Relaxed structures: Hg3Zn3Se4Te2

Biaxial strain was applied to Hg3Zn3Se4Te2 in the (100) plane. Positive strain is tensile. Indices refer to the conventional cell of the ordered crystal (Cm). The atoms and the rest of the lattice relaxed, so that the only stress is the imposed one.

Hg3Zn3Se4Te2 (Cm), relaxed in HSE06 (VASP):
{"group": "Cm", "cell": {"a": 15.894, "b": 4.303, "c": 10.272, "beta": 105.65}, "sites": [["Hg", "2a", 0.1138, 0.5, 0.72], ["Hg", "2a", 0.3919, 0.5, 0.7707], ["Hg", "2a", 0.4411, 0.5, 0.3832], ["Se", "2a", 0.1002, 0, 0.5609], ["Se", "2a", 0.3106, 0.5, 0.5059], ["Se", "2a", 0.4305, 0, 0.2244], ["Se", "2a", 0.4909, 0, 0.8536], ["Te", "2a", 0.1492, 0, 0.1838], ["Te", "2a", 0.2696, 0.5, 0.9213], ["Zn", "2a", 0.0491, 0.5, 0.1041], ["Zn", "2a", 0.2216, 0, 0.4503], ["Zn", "2a", 0.2816, 0, 0.0717]]}

Hg3Zn3Se4Te2 (Cm), relaxed in PBEsol (VASP):
{"group": "Cm", "cell": {"a": 15.741, "b": 4.264, "c": 10.193, "beta": 105.73}, "sites": [["Hg", "2a", 0.115, 0.5, 0.7208], ["Hg", "2a", 0.3918, 0.5, 0.7693], ["Hg", "2a", 0.4407, 0.5, 0.3834], ["Se", "2a", 0.1005, 0, 0.5608], ["Se", "2a", 0.3092, 0.5, 0.5046], ["Se", "2a", 0.4307, 0, 0.2236], ["Se", "2a", 0.4915, 0, 0.8542], ["Te", "2a", 0.1487, 0, 0.1835], ["Te", "2a", 0.2709, 0.5, 0.9239], ["Zn", "2a", 0.0487, 0.5, 0.1037], ["Zn", "2a", 0.2211, 0, 0.4494], ["Zn", "2a", 0.2812, 0, 0.0729]]}

Hg3Zn3Se4Te2 (Cm), relaxed in SG4 (VASP):
{"group": "Cm", "cell": {"a": 15.718, "b": 4.265, "c": 10.187, "beta": 105.68}, "sites": [["Hg", "2a", 0.1157, 0.5, 0.7209], ["Hg", "2a", 0.3919, 0.5, 0.7689], ["Hg", "2a", 0.4404, 0.5, 0.383], ["Se", "2a", 0.1003, 0, 0.5609], ["Se", "2a", 0.3089, 0.5, 0.5044], ["Se", "2a", 0.4308, 0, 0.2238], ["Se", "2a", 0.4915, 0, 0.8539], ["Te", "2a", 0.1485, 0, 0.1836], ["Te", "2a", 0.2713, 0.5, 0.9245], ["Zn", "2a", 0.0486, 0.5, 0.1031], ["Zn", "2a", 0.221, 0, 0.4496], ["Zn", "2a", 0.2812, 0, 0.0734]]}

Hg3Zn3Se4Te2 (Cm), -1.6% biaxial strain in the (100) plane, relaxed in HSE06 (VASP):
{"group": "Cm", "cell": {"a": 16.103, "b": 4.234, "c": 10.107, "beta": 105.02}, "sites": [["Hg", "2a", 0.114, 0.5, 0.722], ["Hg", "2a", 0.3921, 0.5, 0.7713], ["Hg", "2a", 0.4419, 0.5, 0.3856], ["Se", "2a", 0.0994, 0, 0.5583], ["Se", "2a", 0.3106, 0.5, 0.5055], ["Se", "2a", 0.4295, 0, 0.2219], ["Se", "2a", 0.4914, 0, 0.8539], ["Te", "2a", 0.1495, 0, 0.1834], ["Te", "2a", 0.2686, 0.5, 0.9186], ["Zn", "2a", 0.0492, 0.5, 0.1056], ["Zn", "2a", 0.2219, 0, 0.4508], ["Zn", "2a", 0.2819, 0, 0.073]]}

Hg3Zn3Se4Te2 (Cm), -1.6% biaxial strain in the (100) plane, relaxed in PBEsol (VASP):
{"group": "Cm", "cell": {"a": 15.968, "b": 4.196, "c": 10.03, "beta": 105.06}, "sites": [["Hg", "2a", 0.1152, 0.5, 0.723], ["Hg", "2a", 0.392, 0.5, 0.7697], ["Hg", "2a", 0.4417, 0.5, 0.3863], ["Se", "2a", 0.0999, 0, 0.5581], ["Se", "2a", 0.3092, 0.5, 0.5041], ["Se", "2a", 0.4296, 0, 0.2211], ["Se", "2a", 0.4919, 0, 0.8543], ["Te", "2a", 0.1489, 0, 0.183], ["Te", "2a", 0.2698, 0.5, 0.921], ["Zn", "2a", 0.0487, 0.5, 0.1052], ["Zn", "2a", 0.2214, 0, 0.4498], ["Zn", "2a", 0.2816, 0, 0.0745]]}

Hg3Zn3Se4Te2 (Cm), -1.6% biaxial strain in the (100) plane, relaxed in r2SCAN (VASP):
{"group": "Cm", "cell": {"a": 16.069, "b": 4.224, "c": 10.107, "beta": 105.04}, "sites": [["Hg", "2a", 0.1151, 0.5, 0.7228], ["Hg", "2a", 0.3926, 0.5, 0.7699], ["Hg", "2a", 0.4415, 0.5, 0.3855], ["Se", "2a", 0.0998, 0, 0.5573], ["Se", "2a", 0.3092, 0.5, 0.5046], ["Se", "2a", 0.4287, 0, 0.2198], ["Se", "2a", 0.4926, 0, 0.8562], ["Te", "2a", 0.1493, 0, 0.1839], ["Te", "2a", 0.2697, 0.5, 0.9202], ["Zn", "2a", 0.0492, 0.5, 0.1069], ["Zn", "2a", 0.2215, 0, 0.4504], ["Zn", "2a", 0.2809, 0, 0.0728]]}

Hg3Zn3Se4Te2 (Cm), -1.6% biaxial strain in the (100) plane, relaxed in SG4 (VASP):
{"group": "Cm", "cell": {"a": 15.95, "b": 4.196, "c": 10.024, "beta": 104.99}, "sites": [["Hg", "2a", 0.1158, 0.5, 0.7231], ["Hg", "2a", 0.3921, 0.5, 0.7694], ["Hg", "2a", 0.4416, 0.5, 0.386], ["Se", "2a", 0.0997, 0, 0.5582], ["Se", "2a", 0.3091, 0.5, 0.5039], ["Se", "2a", 0.4296, 0, 0.2211], ["Se", "2a", 0.492, 0, 0.8539], ["Te", "2a", 0.1486, 0, 0.1831], ["Te", "2a", 0.2701, 0.5, 0.9216], ["Zn", "2a", 0.0486, 0.5, 0.1046], ["Zn", "2a", 0.2213, 0, 0.45], ["Zn", "2a", 0.2815, 0, 0.0751]]}

Hg3Zn3Se4Te2 (Cm), -0.8% biaxial strain in the (100) plane, relaxed in HSE06 (VASP):
{"group": "Cm", "cell": {"a": 15.996, "b": 4.269, "c": 10.189, "beta": 105.32}, "sites": [["Hg", "2a", 0.1139, 0.5, 0.7209], ["Hg", "2a", 0.3922, 0.5, 0.7711], ["Hg", "2a", 0.4413, 0.5, 0.3842], ["Se", "2a", 0.0996, 0, 0.5596], ["Se", "2a", 0.3106, 0.5, 0.5059], ["Se", "2a", 0.4299, 0, 0.2231], ["Se", "2a", 0.4913, 0, 0.8539], ["Te", "2a", 0.1495, 0, 0.1837], ["Te", "2a", 0.2691, 0.5, 0.9198], ["Zn", "2a", 0.0492, 0.5, 0.105], ["Zn", "2a", 0.2217, 0, 0.4507], ["Zn", "2a", 0.2817, 0, 0.0721]]}

Hg3Zn3Se4Te2 (Cm), -0.8% biaxial strain in the (100) plane, relaxed in PBEsol (VASP):
{"group": "Cm", "cell": {"a": 15.854, "b": 4.23, "c": 10.111, "beta": 105.39}, "sites": [["Hg", "2a", 0.115, 0.5, 0.7218], ["Hg", "2a", 0.3919, 0.5, 0.7696], ["Hg", "2a", 0.4412, 0.5, 0.3847], ["Se", "2a", 0.1002, 0, 0.5594], ["Se", "2a", 0.3093, 0.5, 0.5044], ["Se", "2a", 0.43, 0, 0.2222], ["Se", "2a", 0.4917, 0, 0.8543], ["Te", "2a", 0.1488, 0, 0.1834], ["Te", "2a", 0.2703, 0.5, 0.9224], ["Zn", "2a", 0.0488, 0.5, 0.1045], ["Zn", "2a", 0.2214, 0, 0.4497], ["Zn", "2a", 0.2813, 0, 0.0736]]}

Hg3Zn3Se4Te2 (Cm), -0.8% biaxial strain in the (100) plane, relaxed in r2SCAN (VASP):
{"group": "Cm", "cell": {"a": 15.956, "b": 4.258, "c": 10.189, "beta": 105.37}, "sites": [["Hg", "2a", 0.1143, 0.5, 0.7207], ["Hg", "2a", 0.3925, 0.5, 0.7706], ["Hg", "2a", 0.4402, 0.5, 0.3835], ["Se", "2a", 0.0998, 0, 0.5579], ["Se", "2a", 0.3093, 0.5, 0.5054], ["Se", "2a", 0.4296, 0, 0.2208], ["Se", "2a", 0.4924, 0, 0.8564], ["Te", "2a", 0.1498, 0, 0.1844], ["Te", "2a", 0.2696, 0.5, 0.9212], ["Zn", "2a", 0.0498, 0.5, 0.1065], ["Zn", "2a", 0.2216, 0, 0.4507], ["Zn", "2a", 0.2811, 0, 0.0719]]}

Hg3Zn3Se4Te2 (Cm), -0.8% biaxial strain in the (100) plane, relaxed in SG4 (VASP):
{"group": "Cm", "cell": {"a": 15.835, "b": 4.231, "c": 10.105, "beta": 105.33}, "sites": [["Hg", "2a", 0.1154, 0.5, 0.7215], ["Hg", "2a", 0.3922, 0.5, 0.7696], ["Hg", "2a", 0.4408, 0.5, 0.3839], ["Se", "2a", 0.0997, 0, 0.5592], ["Se", "2a", 0.3091, 0.5, 0.5046], ["Se", "2a", 0.43, 0, 0.222], ["Se", "2a", 0.4919, 0, 0.8544], ["Te", "2a", 0.1489, 0, 0.1838], ["Te", "2a", 0.2704, 0.5, 0.9225], ["Zn", "2a", 0.049, 0.5, 0.1044], ["Zn", "2a", 0.2213, 0, 0.4504], ["Zn", "2a", 0.2812, 0, 0.0736]]}

Hg3Zn3Se4Te2 (Cm), +0.8% biaxial strain in the (100) plane, relaxed in HSE06 (VASP):
{"group": "Cm", "cell": {"a": 15.788, "b": 4.338, "c": 10.353, "beta": 105.99}, "sites": [["Hg", "2a", 0.1138, 0.5, 0.7193], ["Hg", "2a", 0.3917, 0.5, 0.7702], ["Hg", "2a", 0.4407, 0.5, 0.3821], ["Se", "2a", 0.1006, 0, 0.5623], ["Se", "2a", 0.3104, 0.5, 0.5058], ["Se", "2a", 0.4311, 0, 0.2258], ["Se", "2a", 0.4906, 0, 0.8535], ["Te", "2a", 0.1491, 0, 0.1838], ["Te", "2a", 0.2703, 0.5, 0.9227], ["Zn", "2a", 0.0489, 0.5, 0.1034], ["Zn", "2a", 0.2214, 0, 0.45], ["Zn", "2a", 0.2814, 0, 0.0712]]}

Hg3Zn3Se4Te2 (Cm), +0.8% biaxial strain in the (100) plane, relaxed in PBEsol (VASP):
{"group": "Cm", "cell": {"a": 15.625, "b": 4.298, "c": 10.275, "beta": 106.09}, "sites": [["Hg", "2a", 0.1149, 0.5, 0.7199], ["Hg", "2a", 0.3916, 0.5, 0.7688], ["Hg", "2a", 0.4402, 0.5, 0.3821], ["Se", "2a", 0.101, 0, 0.5622], ["Se", "2a", 0.309, 0.5, 0.5046], ["Se", "2a", 0.4314, 0, 0.225], ["Se", "2a", 0.4912, 0, 0.8541], ["Te", "2a", 0.1485, 0, 0.1835], ["Te", "2a", 0.2715, 0.5, 0.9254], ["Zn", "2a", 0.0487, 0.5, 0.103], ["Zn", "2a", 0.2208, 0, 0.449], ["Zn", "2a", 0.2811, 0, 0.0722]]}

Hg3Zn3Se4Te2 (Cm), +0.8% biaxial strain in the (100) plane, relaxed in r2SCAN (VASP):
{"group": "Cm", "cell": {"a": 15.736, "b": 4.327, "c": 10.353, "beta": 106.09}, "sites": [["Hg", "2a", 0.1151, 0.5, 0.7201], ["Hg", "2a", 0.3915, 0.5, 0.769], ["Hg", "2a", 0.4405, 0.5, 0.3827], ["Se", "2a", 0.1017, 0, 0.5615], ["Se", "2a", 0.309, 0.5, 0.5046], ["Se", "2a", 0.4308, 0, 0.2246], ["Se", "2a", 0.4914, 0, 0.855], ["Te", "2a", 0.1484, 0, 0.1833], ["Te", "2a", 0.2714, 0.5, 0.9255], ["Zn", "2a", 0.048, 0.5, 0.1034], ["Zn", "2a", 0.2212, 0, 0.4482], ["Zn", "2a", 0.281, 0, 0.0721]]}

Hg3Zn3Se4Te2 (Cm), +0.8% biaxial strain in the (100) plane, relaxed in SG4 (VASP):
{"group": "Cm", "cell": {"a": 15.598, "b": 4.299, "c": 10.268, "beta": 106.05}, "sites": [["Hg", "2a", 0.1156, 0.5, 0.7201], ["Hg", "2a", 0.3917, 0.5, 0.7684], ["Hg", "2a", 0.4399, 0.5, 0.3817], ["Se", "2a", 0.1007, 0, 0.5624], ["Se", "2a", 0.3086, 0.5, 0.5044], ["Se", "2a", 0.4316, 0, 0.2253], ["Se", "2a", 0.4912, 0, 0.8537], ["Te", "2a", 0.1483, 0, 0.1836], ["Te", "2a", 0.2719, 0.5, 0.9261], ["Zn", "2a", 0.0486, 0.5, 0.1023], ["Zn", "2a", 0.2207, 0, 0.4492], ["Zn", "2a", 0.2811, 0, 0.0727]]}

Hg3Zn3Se4Te2 (Cm), +1.6% biaxial strain in the (100) plane, relaxed in HSE06 (VASP):
{"group": "Cm", "cell": {"a": 15.687, "b": 4.372, "c": 10.435, "beta": 106.32}, "sites": [["Hg", "2a", 0.1137, 0.5, 0.7189], ["Hg", "2a", 0.3915, 0.5, 0.7695], ["Hg", "2a", 0.4405, 0.5, 0.3813], ["Se", "2a", 0.1011, 0, 0.5637], ["Se", "2a", 0.3103, 0.5, 0.5057], ["Se", "2a", 0.4317, 0, 0.2272], ["Se", "2a", 0.4902, 0, 0.8533], ["Te", "2a", 0.1489, 0, 0.1836], ["Te", "2a", 0.2709, 0.5, 0.924], ["Zn", "2a", 0.0488, 0.5, 0.1029], ["Zn", "2a", 0.2211, 0, 0.4495], ["Zn", "2a", 0.2814, 0, 0.0706]]}

Hg3Zn3Se4Te2 (Cm), +1.6% biaxial strain in the (100) plane, relaxed in PBEsol (VASP):
{"group": "Cm", "cell": {"a": 15.509, "b": 4.333, "c": 10.356, "beta": 106.46}, "sites": [["Hg", "2a", 0.115, 0.5, 0.7192], ["Hg", "2a", 0.3914, 0.5, 0.7682], ["Hg", "2a", 0.4398, 0.5, 0.3811], ["Se", "2a", 0.1015, 0, 0.5637], ["Se", "2a", 0.3087, 0.5, 0.5044], ["Se", "2a", 0.4321, 0, 0.2266], ["Se", "2a", 0.4908, 0, 0.8539], ["Te", "2a", 0.1483, 0, 0.1833], ["Te", "2a", 0.2723, 0.5, 0.9271], ["Zn", "2a", 0.0485, 0.5, 0.1023], ["Zn", "2a", 0.2205, 0, 0.4485], ["Zn", "2a", 0.281, 0, 0.0716]]}

Hg3Zn3Se4Te2 (Cm), +1.6% biaxial strain in the (100) plane, relaxed in r2SCAN (VASP):
{"group": "Cm", "cell": {"a": 15.624, "b": 4.361, "c": 10.436, "beta": 106.47}, "sites": [["Hg", "2a", 0.1153, 0.5, 0.72], ["Hg", "2a", 0.3912, 0.5, 0.7679], ["Hg", "2a", 0.44, 0.5, 0.3821], ["Se", "2a", 0.1021, 0, 0.5633], ["Se", "2a", 0.3084, 0.5, 0.5042], ["Se", "2a", 0.4318, 0, 0.2264], ["Se", "2a", 0.4909, 0, 0.8547], ["Te", "2a", 0.1482, 0, 0.1828], ["Te", "2a", 0.2725, 0.5, 0.9272], ["Zn", "2a", 0.0479, 0.5, 0.1025], ["Zn", "2a", 0.2202, 0, 0.4472], ["Zn", "2a", 0.2813, 0, 0.0716]]}

Hg3Zn3Se4Te2 (Cm), +1.6% biaxial strain in the (100) plane, relaxed in SG4 (VASP):
{"group": "Cm", "cell": {"a": 15.481, "b": 4.333, "c": 10.35, "beta": 106.43}, "sites": [["Hg", "2a", 0.1159, 0.5, 0.7196], ["Hg", "2a", 0.3914, 0.5, 0.7676], ["Hg", "2a", 0.4396, 0.5, 0.3808], ["Se", "2a", 0.1013, 0, 0.564], ["Se", "2a", 0.3083, 0.5, 0.5041], ["Se", "2a", 0.4323, 0, 0.2269], ["Se", "2a", 0.4908, 0, 0.8534], ["Te", "2a", 0.1479, 0, 0.1833], ["Te", "2a", 0.2729, 0.5, 0.9279], ["Zn", "2a", 0.0483, 0.5, 0.1015], ["Zn", "2a", 0.2202, 0, 0.4485], ["Zn", "2a", 0.2811, 0, 0.0722]]}

Hg3Zn3Se4Te2 (Cm), +1.6% biaxial strain in the (100) plane, other dimensions held, relaxed in HSE06 (VASP):
{"group": "Cm", "cell": {"a": 15.912, "b": 4.372, "c": 10.435, "beta": 105.89}, "sites": [["Hg", "2a", 0.1135, 0.5, 0.7192], ["Hg", "2a", 0.3917, 0.5, 0.7709], ["Hg", "2a", 0.4409, 0.5, 0.382], ["Se", "2a", 0.1005, 0, 0.5622], ["Se", "2a", 0.3108, 0.5, 0.5064], ["Se", "2a", 0.4309, 0, 0.2255], ["Se", "2a", 0.4905, 0, 0.8536], ["Te", "2a", 0.1493, 0, 0.1838], ["Te", "2a", 0.2697, 0.5, 0.9221], ["Zn", "2a", 0.0491, 0.5, 0.1035], ["Zn", "2a", 0.2213, 0, 0.4499], ["Zn", "2a", 0.2818, 0, 0.0708]]}

Hg3Zn3Se4Te2 (Cm), +1.6% biaxial strain in the (100) plane, other dimensions held, relaxed in PBEsol (VASP):
{"group": "Cm", "cell": {"a": 15.76, "b": 4.333, "c": 10.356, "beta": 105.97}, "sites": [["Hg", "2a", 0.1146, 0.5, 0.7196], ["Hg", "2a", 0.3917, 0.5, 0.7699], ["Hg", "2a", 0.4405, 0.5, 0.3818], ["Se", "2a", 0.1009, 0, 0.562], ["Se", "2a", 0.3096, 0.5, 0.5054], ["Se", "2a", 0.4309, 0, 0.2245], ["Se", "2a", 0.4911, 0, 0.8543], ["Te", "2a", 0.1487, 0, 0.1837], ["Te", "2a", 0.2708, 0.5, 0.9247], ["Zn", "2a", 0.0488, 0.5, 0.1031], ["Zn", "2a", 0.221, 0, 0.4492], ["Zn", "2a", 0.2812, 0, 0.0718]]}

Hg3Zn3Se4Te2 (Cm), +1.6% biaxial strain in the (100) plane, other dimensions held, relaxed in r2SCAN (VASP):
{"group": "Cm", "cell": {"a": 15.861, "b": 4.361, "c": 10.436, "beta": 105.95}, "sites": [["Hg", "2a", 0.1148, 0.5, 0.7198], ["Hg", "2a", 0.3918, 0.5, 0.7701], ["Hg", "2a", 0.4405, 0.5, 0.3825], ["Se", "2a", 0.1015, 0, 0.5612], ["Se", "2a", 0.3093, 0.5, 0.5055], ["Se", "2a", 0.4305, 0, 0.2241], ["Se", "2a", 0.4915, 0, 0.8556], ["Te", "2a", 0.1488, 0, 0.1834], ["Te", "2a", 0.2707, 0.5, 0.9247], ["Zn", "2a", 0.0485, 0.5, 0.1039], ["Zn", "2a", 0.221, 0, 0.4478], ["Zn", "2a", 0.2812, 0, 0.0714]]}

Hg3Zn3Se4Te2 (Cm), +1.6% biaxial strain in the (100) plane, other dimensions held, relaxed in SG4 (VASP):
{"group": "Cm", "cell": {"a": 15.737, "b": 4.333, "c": 10.35, "beta": 105.92}, "sites": [["Hg", "2a", 0.115, 0.5, 0.7195], ["Hg", "2a", 0.3918, 0.5, 0.7699], ["Hg", "2a", 0.4403, 0.5, 0.3813], ["Se", "2a", 0.1007, 0, 0.562], ["Se", "2a", 0.3094, 0.5, 0.5054], ["Se", "2a", 0.4311, 0, 0.2245], ["Se", "2a", 0.4911, 0, 0.8541], ["Te", "2a", 0.1486, 0, 0.1839], ["Te", "2a", 0.2709, 0.5, 0.9252], ["Zn", "2a", 0.0489, 0.5, 0.1026], ["Zn", "2a", 0.221, 0, 0.4495], ["Zn", "2a", 0.2812, 0, 0.0721]]}
